Crystal record: Pb3Ge3S2Se2Te2 (Cm)

Pb3Ge3S2Se2Te2 was derived from Ge3SSeTe (Cm; itself made from GeTe by substitution) by replacing 50% of the Ge by Sn in an ordered pattern, then replacing Sn by Pb.

Method
The geometry is from PBEsol (our DFT code, 420 eV cutoff) under symmetry constraints. Single-point runs followed with G0W0@r2SCAN (VASP).

Computing times, on virtual CPUs of a shared AMD EPYC server
Method | k-points | One run
PBEsol (our DFT code) | 6×4×6 | 2 min on 1 CPU
r2SCAN (GPAW) | 6×4×6 | not given
HSE06 (our DFT code) | 4×3×4 | 88 s on 4 CPUs
HSE06 (VASP) | 3×2×3 | not given
G0W0@r2SCAN (VASP) | 4×2×4 | not given
evGW0@r2SCAN (VASP) | 2×2×2 | not given
One run is the wall time to compute the 12-atom cell from scratch, at fixed geometry with those k-points, plus any analysis of its bands, orbitals and charges, which differs between methods. Semilocal runs correct the energies, forces and stresses of HSE06 (our DFT code) for a coarse k-mesh, and a single run's time leaves them out.

A machine-learned potential finds that this structure, once disturbed, distorts and gains at least 8 meV per atom. The G0W0@r2SCAN gap is rough, as its basis and k-mesh aren't fully converged. Spin-orbit coupling is left out of the properties listed below, though the crystal holds Pb and Te. The formation energy's elemental references include the S8 molecule.

Properties
Property | Method and value
Band gap (eV) | PBEsol gives 0.59, G0W0@r2SCAN gives 0.94
Formation energy (eV/atom) | PBEsol gives −0.303
Volume per atom (Å³) | PBEsol gives 26.41

In PBEsol the gap is nearly direct. The self-consistent evGW0@r2SCAN in the program VASP gives a band gap of 0.84 eV. Local-orbital optB88-vdW in the program SIESTA disagrees on the formation energy, giving −0.456 eV/atom. r2SCAN in our DFT code has no result, as it relaxes the parent to another structure. The hybrid HISS in our DFT code has no result, as it relaxes the parent to another structure.

Stability
The polar vibrations of monochalcogenides of Ge, Sn or Pb are sensitive to the pseudopotential, the basis and, with a narrow gap or none, the k-mesh. Under one functional, two programs can differ on them by tens of cm⁻¹, and even on whether the cell is stable, so a difference between methods needn't come from the functional. At 0 K, PBEsol finds it unstable, with imaginary vibration at the zone centre (down to 46i cm⁻¹).

Structure
The crystal is monoclinic (Cm). Its primitive cell in extended XYZ format, in Å:
12
Lattice="0 4.1518 0 -7.5183 0 -0.1609 3.5099 -2.0759 10.229" pbc="T T T"
S -2.264 0 8.557
S 1.259 2.076 8.196
Pb -4.077 2.076 9.861
Pb -6.265 2.076 3.295
Pb -1.423 2.076 6.813
Ge -0.217 0 9.863
Ge -2.72 0 3.456
Ge 2.13 0 6.851
Se 0.171 0 5.223
Se -3.705 2.076 4.94
Te -4.649 0 1.378
Te -1.267 2.076 1.726